Relaxed structures: BaSr4

One point defect at a time was put into BaSr4: Sr vacancy (next to 3 Ba and 9 Sr); Sr vacancy (next to 12 Sr); Sr interstitial. The perfect cell has 35 atoms. Its lattice was held, and the atoms relaxed.

BaSr4 (R-3m), relaxed in PBEsol (Quantum ESPRESSO):
{"group": "R-3m", "cell": {"a": 4.221, "c": 51.726}, "sites": [["Ba", "3a", 0, 0, 0], ["Sr", "6c", 0, 0, 0.1996], ["Sr", "6c", 0, 0, 0.4014]]}

A neutral Sr vacancy (next to 3 Ba and 9 Sr) in BaSr4 (R-3m), 35-atom cell, relaxed in PBEsol (Quantum ESPRESSO):
{"group": "R3", "cell": {"a": 11.168, "c": 51.726}, "sites": [["Ba", "3a", 0, 0, 0.1432], ["Ba", "9b", 0.0519, 0.2381, 0.8093], ["Ba", "9b", 0.1449, 0.7143, 0.1438], ["Sr", "3a", 0, 0, 0.343], ["Sr", "3a", 0, 0, 0.7408], ["Sr", "3a", 0, 0, 0.943], ["Sr", "9b", 0.0461, 0.2376, 0.0092], ["Sr", "9b", 0.0475, 0.2386, 0.2109], ["Sr", "9b", 0.0479, 0.2365, 0.6093], ["Sr", "9b", 0.0483, 0.2385, 0.4087], ["Sr", "9b", 0.1419, 0.713, 0.7414], ["Sr", "9b", 0.1425, 0.7143, 0.5441], ["Sr", "9b", 0.1433, 0.7151, 0.3419], ["Sr", "9b", 0.1464, 0.718, 0.9435]]}

A neutral Sr vacancy (next to 12 Sr) in BaSr4 (R-3m), 35-atom cell, relaxed in PBEsol (Quantum ESPRESSO):
{"group": "R3", "cell": {"a": 11.168, "c": 51.726}, "sites": [["Ba", "3a", 0, 0, 0.9993], ["Ba", "9b", 0.0479, 0.2384, 0.6672], ["Ba", "9b", 0.1418, 0.7128, 0], ["Sr", "3a", 0, 0, 0.1993], ["Sr", "3a", 0, 0, 0.4017], ["Sr", "3a", 0, 0, 0.5991], ["Sr", "9b", 0.0463, 0.2376, 0.2653], ["Sr", "9b", 0.0474, 0.2382, 0.4672], ["Sr", "9b", 0.0479, 0.2366, 0.8656], ["Sr", "9b", 0.0514, 0.2382, 0.0679], ["Sr", "9b", 0.1426, 0.7139, 0.8004], ["Sr", "9b", 0.1431, 0.715, 0.5981], ["Sr", "9b", 0.1448, 0.7145, 0.402], ["Sr", "9b", 0.1463, 0.7179, 0.1997]]}

A neutral Sr interstitial in BaSr4 (R-3m), 35-atom cell, relaxed in PBEsol (Quantum ESPRESSO):
{"group": "P-1", "cell": {"a": 11.168, "b": 11.168, "c": 18.408, "alpha": 72.34, "beta": 72.34, "gamma": 60.0}, "sites": [["Ba", "1h", 0.5, 0.5, 0.5], ["Ba", "2i", 0.1197, 0.7332, 0.5012], ["Ba", "2i", 0.2327, 0.9806, 0.4972], ["Ba", "2i", 0.3731, 0.2293, 0.4979], ["Sr", "1g", 0, 0.5, 0.5], ["Sr", "2i", 0.0238, 0.7221, 0.0991], ["Sr", "2i", 0.0702, 0.1283, 0.699], ["Sr", "2i", 0.0718, 0.1617, 0.2938], ["Sr", "2i", 0.1191, 0.5619, 0.901], ["Sr", "2i", 0.1668, 0.0071, 0.0977], ["Sr", "2i", 0.2117, 0.4083, 0.6986], ["Sr", "2i", 0.2175, 0.4501, 0.2942], ["Sr", "2i", 0.2608, 0.8481, 0.9005], ["Sr", "2i", 0.3109, 0.2927, 0.0973], ["Sr", "2i", 0.3542, 0.6877, 0.7019], ["Sr", "2i", 0.3598, 0.743, 0.294], ["Sr", "2i", 0.4041, 0.1343, 0.9007], ["Sr", "2i", 0.4531, 0.5789, 0.0984], ["Sr", "2i", 0.498, 0.97, 0.7048]]}
